Relaxed structures: Pd5Cu2Sb

One point defect at a time was put into Pd5Cu2Sb: Sb-on-Cu antisite (site 1 of 2); Pd vacancy (site 1 of 3); Sb-on-Pd antisite (site 2 of 3). The perfect cell has 32 atoms. Its lattice was held, and the atoms relaxed.

A neutral Sb-on-Cu antisite (site 1 of 2) in Pd5Cu2Sb (Fmmm), 32-atom cell, relaxed in r2SCAN:
{"group": "Cmm2", "cell": {"a": 9.237, "b": 11.313, "c": 9.237}, "sites": [["Cu", "2a", 0, 0, 0.1146], ["Cu", "2a", 0, 0, 0.3853], ["Cu", "2b", 0, 0.5, 0.898], ["Cu", "4d", 0.1339, 0, 0.7478], ["Cu", "4d", 0.1363, 0.5, 0.2451], ["Pd", "4d", 0.246, 0, 0.4967], ["Pd", "4d", 0.2462, 0, 0.999], ["Pd", "4e", 0, 0.1524, 0.9052], ["Pd", "4e", 0, 0.1554, 0.5933], ["Pd", "4e", 0, 0.3444, 0.0938], ["Pd", "4e", 0, 0.3452, 0.3981], ["Pd", "8f", 0.1544, 0.1526, 0.2508], ["Pd", "8f", 0.1583, 0.3446, 0.7545], ["Sb", "2b", 0, 0.5, 0.6148], ["Sb", "4c", 0.25, 0.25, 0.0057], ["Sb", "4c", 0.25, 0.25, 0.4983]]}

A neutral Sb-on-Cu antisite (site 1 of 2) in Pd5Cu2Sb (Fmmm), 32-atom cell, relaxed in PBEsol:
{"group": "Cmm2", "cell": {"a": 9.183, "b": 11.199, "c": 9.183}, "sites": [["Cu", "2a", 0, 0, 0.115], ["Cu", "2a", 0, 0, 0.3863], ["Cu", "2b", 0, 0.5, 0.8978], ["Cu", "4d", 0.135, 0, 0.7471], ["Cu", "4d", 0.1364, 0.5, 0.2449], ["Pd", "4d", 0.2461, 0, 0.9987], ["Pd", "4d", 0.2461, 0, 0.496], ["Pd", "4e", 0, 0.152, 0.9047], ["Pd", "4e", 0, 0.1562, 0.5946], ["Pd", "4e", 0, 0.3437, 0.0941], ["Pd", "4e", 0, 0.3441, 0.3966], ["Pd", "8f", 0.1539, 0.1531, 0.251], ["Pd", "8f", 0.1569, 0.3437, 0.755], ["Sb", "2b", 0, 0.5, 0.6134], ["Sb", "4c", 0.25, 0.25, 0.0058], ["Sb", "4c", 0.25, 0.25, 0.4991]]}

A neutral Pd vacancy (site 1 of 3) in Pd5Cu2Sb (Fmmm), 32-atom cell, relaxed in r2SCAN:
{"group": "C2/m", "cell": {"a": 9.237, "b": 11.313, "c": 9.237, "beta": 90.0}, "sites": [["Cu", "4i", 0.1115, 0.5, 0.7447], ["Cu", "4i", 0.1123, 0, 0.2118], ["Cu", "4i", 0.216, 0, 0.9041], ["Cu", "4i", 0.2404, 0.5, 0.3763], ["Pd", "2b", 0, 0.5, 0], ["Pd", "2c", 0, 0, 0.5], ["Pd", "2d", 0, 0.5, 0.5], ["Pd", "8j", 0.0903, 0.1527, 0.7297], ["Pd", "8j", 0.0996, 0.3464, 0.2162], ["Pd", "8j", 0.2169, 0.341, 0.9056], ["Pd", "8j", 0.229, 0.1494, 0.4031], ["Sb", "4g", 0, 0.1939, 0], ["Sb", "4h", 0, 0.2715, 0.5]]}

A neutral Pd vacancy (site 1 of 3) in Pd5Cu2Sb (Fmmm), 32-atom cell, relaxed in PBEsol:
{"group": "C2/m", "cell": {"a": 9.183, "b": 11.199, "c": 9.183, "beta": 90.0}, "sites": [["Cu", "4i", 0.1092, 0.5, 0.7446], ["Cu", "4i", 0.1133, 0, 0.2074], ["Cu", "4i", 0.2148, 0, 0.9067], ["Cu", "4i", 0.2391, 0.5, 0.3766], ["Pd", "2b", 0, 0.5, 0], ["Pd", "2c", 0, 0, 0.5], ["Pd", "2d", 0, 0.5, 0.5], ["Pd", "8j", 0.0907, 0.1524, 0.7279], ["Pd", "8j", 0.1014, 0.3447, 0.214], ["Pd", "8j", 0.2118, 0.3391, 0.9048], ["Pd", "8j", 0.2284, 0.1497, 0.401], ["Sb", "4g", 0, 0.1876, 0], ["Sb", "4h", 0, 0.272, 0.5]]}

A neutral Sb-on-Pd antisite (site 2 of 3) in Pd5Cu2Sb (Fmmm), 32-atom cell, relaxed in r2SCAN:
32
Lattice="3.2657 -3.2657 -5.6564 3.2657 -3.2657 5.6564 -6.5313 -6.5313 0" pbc="T T T"
Pd -0.118 -6.54 -5.455
Pd -0.968 -8.815 -3.893
Pd 1.108 -4.359 -3.926
Sb -3.229 -9.744 -2.865
Sb 0.25 -6.568 -2.613
Pd -1.104 -4.37 -1.969
Pd -2.159 -7.423 -1.792
Pd 0.998 -2.268 -1.775
Pd -1.147 -10.944 -1.741
Pd 2.425 -5.427 -1.683
Pd 0.93 -8.867 -1.637
Cu 0.831 -10.901 -0.085
Cu -1.104 -8.966 -0.085
Cu -4.088 -7.354 -0.084
Cu 0.744 -4.26 -0.149
Cu -0.994 -2.522 -0.149
Cu 2.454 -7.343 0.001
Cu -2.297 -5.562 0.011
Pd 3.114 -3.274 -0.007
Pd -0.008 -0.152 -0.007
Pd -0.009 -6.649 0.202
Cu 4.212 -5.585 0.204
Sb 0.936 -8.861 1.533
Pd 1.005 -2.26 1.574
Pd 2.172 -5.424 1.73
Pd -0.941 -10.738 1.799
Pd -2.283 -7.499 1.763
Pd -0.958 -4.224 1.767
Sb -3.212 -9.76 2.792
Sb -0.037 -6.281 3.044
Pd -0.892 -8.69 3.865
Pd 1.105 -4.106 3.973

A neutral Sb-on-Pd antisite (site 2 of 3) in Pd5Cu2Sb (Fmmm), 32-atom cell, relaxed in PBEsol:
32
Lattice="3.2467 -3.2467 -5.5995 3.2467 -3.2467 5.5995 -6.4931 -6.4931 0" pbc="T T T"
Pd -0.128 -6.509 -5.395
Pd 1.079 -4.323 -3.884
Pd -0.956 -8.759 -3.85
Sb -3.212 -9.679 -2.842
Sb 0.248 -6.526 -2.574
Pd -1.085 -4.332 -1.954
Pd -2.146 -7.374 -1.772
Pd 0.981 -2.266 -1.758
Pd -1.131 -10.871 -1.745
Pd 2.424 -5.387 -1.682
Pd 0.911 -8.829 -1.633
Cu 0.815 -10.842 -0.08
Cu -1.102 -8.925 -0.08
Cu -4.065 -7.312 -0.083
Cu 0.737 -4.25 -0.141
Cu -1.003 -2.51 -0.141
Cu 2.436 -7.304 -0.029
Cu -2.272 -5.518 0.015
Pd 3.084 -3.257 -0.009
Pd -0.01 -0.163 -0.009
Pd -0.015 -6.621 0.204
Cu 4.199 -5.541 0.196
Sb 0.937 -8.803 1.526
Pd 0.996 -2.251 1.557
Pd -2.266 -7.45 1.75
Pd 2.17 -5.415 1.715
Pd -0.93 -10.67 1.799
Pd -0.944 -4.191 1.771
Sb -3.186 -9.705 2.757
Sb -0.032 -6.246 3.025
Pd -0.88 -8.639 3.828
Pd 1.106 -4.069 3.917
